Relaxed structures: Cd2HgZnS4

One point defect at a time was put into Cd2HgZnS4: Hg-on-Zn antisite; Cd vacancy; Zn-on-Cd antisite. The perfect cell has 32 atoms. Its lattice was held, and the atoms relaxed.

Cd2HgZnS4 (Pmm2), relaxed in r2SCAN:
{"group": "Pmm2", "cell": {"a": 4.053, "b": 8.165, "c": 5.783}, "sites": [["Cd", "2g", 0, 0.2385, 0.001], ["Hg", "1d", 0.5, 0.5, 0.5059], ["S", "1a", 0, 0, 0.284], ["S", "1b", 0, 0.5, 0.2343], ["S", "2h", 0.5, 0.2324, 0.737], ["Zn", "1c", 0.5, 0, 0.4997]]}

Cd2HgZnS4 (Pmm2), relaxed in PBEsol:
{"group": "Pmm2", "cell": {"a": 4.024, "b": 8.089, "c": 5.734}, "sites": [["Cd", "2g", 0, 0.2385, 0.0008], ["Hg", "1d", 0.5, 0.5, 0.5046], ["S", "1a", 0, 0, 0.2838], ["S", "1b", 0, 0.5, 0.235], ["S", "2h", 0.5, 0.2333, 0.7376], ["Zn", "1c", 0.5, 0, 0.4999]]}

A neutral Hg-on-Zn antisite in Cd2HgZnS4 (Pmm2), 32-atom cell, relaxed in r2SCAN:
{"group": "Fmm2", "cell": {"a": 16.213, "b": 16.331, "c": 11.565}, "sites": [["Cd", "16e", 0.1264, 0.1215, 0.6269], ["Cd", "16e", 0.1264, 0.12, 0.1222], ["Hg", "4a", 0, 0, 0.3798], ["Hg", "8b", 0.25, 0.25, 0.3708], ["Hg", "8c", 0, 0.2462, 0.8733], ["S", "8c", 0, 0.1148, 0.7544], ["S", "8c", 0, 0.1255, 0.2484], ["S", "8d", 0.123, 0, 0.983], ["S", "8d", 0.1357, 0, 0.4921], ["S", "16e", 0.1256, 0.2496, 0.5062], ["S", "16e", 0.249, 0.1162, 0.2576], ["Zn", "4a", 0, 0, 0.8741], ["Zn", "8d", 0.2462, 0, 0.8752]]}

A neutral Hg-on-Zn antisite in Cd2HgZnS4 (Pmm2), 32-atom cell, relaxed in PBEsol:
{"group": "Fmm2", "cell": {"a": 16.095, "b": 16.179, "c": 11.469}, "sites": [["Cd", "16e", 0.1264, 0.1213, 0.627], ["Cd", "16e", 0.1265, 0.1201, 0.1223], ["Hg", "4a", 0, 0, 0.3785], ["Hg", "8b", 0.25, 0.25, 0.3718], ["Hg", "8c", 0, 0.2462, 0.8737], ["S", "8c", 0, 0.1151, 0.7543], ["S", "8c", 0, 0.1258, 0.2482], ["S", "8d", 0.1231, 0, 0.9833], ["S", "8d", 0.1351, 0, 0.4918], ["S", "16e", 0.1254, 0.2495, 0.506], ["S", "16e", 0.249, 0.1166, 0.2574], ["Zn", "4a", 0, 0, 0.8743], ["Zn", "8d", 0.2464, 0, 0.8752]]}

A neutral Cd vacancy in Cd2HgZnS4 (Pmm2), 32-atom cell, relaxed in r2SCAN:
31
Lattice="-8.1067 0 -5.7827 8.1067 0 -5.7827 0 -8.1653 5.7827" pbc="T T T"
Zn -1.974 -0.009 -8.676
Zn 1.974 -0.009 -8.676
S 0 -0.095 -7.447
S -4.04 -0.02 -7.431
S 4.04 -0.02 -7.431
S 0 -3.914 -7.018
Cd 0 -6.133 -5.811
Cd -3.944 -1.97 -5.765
Cd 3.944 -1.97 -5.765
S -2.026 -6.232 -4.251
S 2.026 -6.232 -4.251
S -6.04 -1.926 -4.283
S -1.879 -1.879 -4.33
S 1.879 -1.879 -4.33
S 6.04 -1.926 -4.283
Hg -2.01 -3.942 -2.969
Hg 2.01 -3.942 -2.969
Zn -2.021 -0.05 -2.904
Zn 2.021 -0.05 -2.904
Hg -6.204 -4.085 -2.848
Hg 6.204 -4.085 -2.848
S -4.05 -4.095 -1.385
S 4.05 -4.095 -1.385
S 0 -4.148 -1.344
Cd 0 -6.368 -0.034
Cd -4.047 -6.229 0
Cd 4.047 -6.229 0
Cd 0 -1.983 0.001
S -2.014 -6.264 1.539
S 2.014 -6.264 1.539
S 0 -8.156 4.175

A neutral Cd vacancy in Cd2HgZnS4 (Pmm2), 32-atom cell, relaxed in PBEsol:
31
Lattice="-8.0474 0 -5.7343 8.0474 0 -5.7343 0 -8.0893 5.7343" pbc="T T T"
Zn -1.953 -0.006 -8.598
Zn 1.953 -0.006 -8.598
S 0 -0.117 -7.36
S -4.01 -0.021 -7.367
S 4.01 -0.021 -7.367
S 0 -3.856 -6.952
Cd 0 -6.066 -5.772
Cd -3.915 -1.951 -5.707
Cd 3.915 -1.951 -5.707
S -1.845 -1.871 -4.311
S 1.845 -1.871 -4.311
S -2.009 -6.17 -4.219
S 2.009 -6.17 -4.219
S -5.998 -1.913 -4.246
S 5.998 -1.913 -4.246
Hg -2 -3.911 -2.94
Hg 2 -3.911 -2.94
Zn -2.009 -0.058 -2.885
Zn 2.009 -0.058 -2.885
Hg -6.157 -4.051 -2.818
Hg 6.157 -4.051 -2.818
S -4.02 -4.053 -1.377
S 4.02 -4.053 -1.377
S 0 -4.105 -1.341
Cd 0 -6.3 -0.039
Cd -4.018 -6.168 0
Cd 4.018 -6.168 0
Cd 0 -1.963 0.002
S -1.998 -6.2 1.523
S 1.998 -6.2 1.523
S 0 -8.078 4.139

A neutral Zn-on-Cd antisite in Cd2HgZnS4 (Pmm2), 32-atom cell, relaxed in r2SCAN:
32
Lattice="-8.1067 0 -5.7827 8.1067 0 -5.7827 0 -8.1653 5.7827" pbc="T T T"
Zn -2.017 -0.03 -8.644
Zn 2.017 -0.03 -8.644
S -4.077 -0.018 -7.438
S 4.077 -0.018 -7.438
S 0 -0.132 -7.329
S 0 -3.947 -7.027
Cd 0 -6.172 -5.779
Cd -4.02 -1.963 -5.788
Cd 4.02 -1.963 -5.788
Zn 0 -1.943 -5.787
S -1.897 -1.883 -4.368
S 1.897 -1.883 -4.368
S -6.064 -1.906 -4.266
S 6.064 -1.906 -4.266
S -2.02 -6.281 -4.238
S 2.02 -6.281 -4.238
Hg -2.008 -4.037 -2.967
Hg 2.008 -4.037 -2.967
Hg -6.112 -4.071 -2.877
Hg 6.112 -4.071 -2.877
Zn -1.997 -0.007 -2.924
Zn 1.997 -0.007 -2.924
S -4.031 -4.093 -1.372
S 0 -4.093 -1.359
S 4.031 -4.093 -1.372
Cd -4.062 -6.231 -0.004
Cd 0 -6.247 -0.02
Cd 4.062 -6.231 -0.004
Cd 0 -1.949 -0.004
S -2.021 -6.243 1.526
S 2.021 -6.243 1.526
S 0 -8.141 4.153

A neutral Zn-on-Cd antisite in Cd2HgZnS4 (Pmm2), 32-atom cell, relaxed in PBEsol:
32
Lattice="-8.0474 0 -5.7343 8.0474 0 -5.7343 0 -8.0893 5.7343" pbc="T T T"
Zn -2 -0.027 -8.572
Zn 2 -0.027 -8.572
S -4.045 -0.016 -7.374
S 4.045 -0.016 -7.374
S 0 -0.127 -7.268
S 0 -3.915 -6.979
Cd 0 -6.115 -5.732
Cd -3.99 -1.943 -5.737
Zn 0 -1.928 -5.738
Cd 3.99 -1.943 -5.737
S -1.887 -1.875 -4.33
S 1.887 -1.875 -4.33
S -2.006 -6.216 -4.208
S 2.006 -6.216 -4.208
S -6.02 -1.893 -4.234
S 6.02 -1.893 -4.234
Hg -1.993 -4.004 -2.933
Hg 1.993 -4.004 -2.933
Zn -1.985 -0.009 -2.899
Zn 1.985 -0.009 -2.899
Hg -6.064 -4.032 -2.849
Hg 6.064 -4.032 -2.849
S -4.002 -4.053 -1.364
S 0 -4.055 -1.35
S 4.002 -4.053 -1.364
Cd -4.031 -6.17 -0.003
Cd 0 -6.188 -0.016
Cd 4.031 -6.17 -0.003
Cd 0 -1.931 -0.003
S -2.007 -6.18 1.512
S 2.007 -6.18 1.512
S 0 -8.067 4.119
